Orthorhombic Sr2ZrRuO6 from first principles

This crystal was modelled from SrHfO3 (Imma) by replacing 50% of the Hf by Zr in an ordered pattern, then rearranging the Zr and Hf atoms into a pattern of space group Pmna, then replacing Hf by Ru.

The geometry is from PBE (Quantum ESPRESSO, 80 Ry cutoff) under symmetry constraints. Single-point runs followed with optB86b-vdW (VASP). Values from the machine-learned potential SevenNet-l3i5 follow a separate relaxation.

Computing times, on virtual CPUs of a shared server
Method | k-points | One run
PBE (Quantum ESPRESSO) | 5×5×4 | 7.2 min on 16 CPUs
optB86b-vdW (VASP) | 5×5×4 | not given
revTPSS (VASP) | 5×5×4 | not given
SevenNet-l3i5 | n/a | 1.6 s on 1 CPU
One run is the wall time to compute the 20-atom cell from scratch, at fixed geometry with those k-points, plus any analysis of its bands, orbitals and charges, which differs between methods.

The density of states is a broadened average over interpolated bands, and can be 20% or more from the value at the Fermi level itself. PBE often misses the gap of magnetic compounds like this one. The spins were started parallel, and another order may lie lower.

{"space_group": "Pmna (No. 53)", "abc_angstrom": [5.723, 8.077, 5.76], "angles": [90, 90, 90], "sites": [["O", "4g", 0.25, 0.0378, 0.25], ["O", "4g", 0.25, 0.4541, 0.25], ["O", "4h", 0, 0.2428, 0.5723], ["Sr", "4h", 0, 0.238, 0.009], ["Zr", "2c", 0, 0.5, 0.5], ["Ru", "2b", 0, 0, 0.5]]}

Property | PBE | SevenNet-l3i5 | optB86b-vdW
Formation energy (eV/atom) | −2.503 | −2.483 | n/a
Spin moment per atom (μB) | 0.20 | n/a | 0.20
Volume per atom (Å³) | 13.31 | 13.50 | n/a
Density of states within 0.4 eV of E_F (states/eV per atom) | 0.24 | n/a | 0.29

It has no band gap in PBE, and the states at the Fermi level are mainly Ru d and O p.

At 0 K, SevenNet-l3i5 finds it unstable, with imaginary vibration at the zone centre (down to 99i cm⁻¹).